Relaxed structures: LaPtIn3

In LaPtIn3, a fraction x of the La atoms was replaced by Ce. Every composition used one cell of 10 atoms with 2 of these sites, and the atoms and the lattice relaxed.

LaPtIn3 (Fmm2), relaxed in PBEsol (GPAW) (doubtful):
{"group": "Fmm2", "cell": {"a": 6.307, "b": 6.312, "c": 12.08}, "sites": [["In", "4a", 0, 0, 0.4041], ["In", "8b", 0.25, 0.25, 0.2467], ["La", "4a", 0, 0, 0.0155], ["Pt", "4a", 0, 0, 0.6181]]}

LaPtIn3 (Fmm2), relaxed in r2SCAN (VASP):
{"group": "Fmm2", "cell": {"a": 6.4, "b": 6.405, "c": 12.134}, "sites": [["In", "4a", 0, 0, 0.4047], ["In", "8b", 0.25, 0.25, 0.2461], ["La", "4a", 0, 0, 0.0146], ["Pt", "4a", 0, 0, 0.6196]]}

CePtIn3 (I4mm), spin-polarized, relaxed in PBEsol (GPAW):
{"group": "I4mm", "cell": {"a": 4.359, "c": 12.346}, "sites": [["Ce", "2a", 0, 0, 0.9759], ["In", "2a", 0, 0, 0.5969], ["In", "4b", 0, 0.5, 0.254], ["Pt", "2a", 0, 0, 0.3881]]}
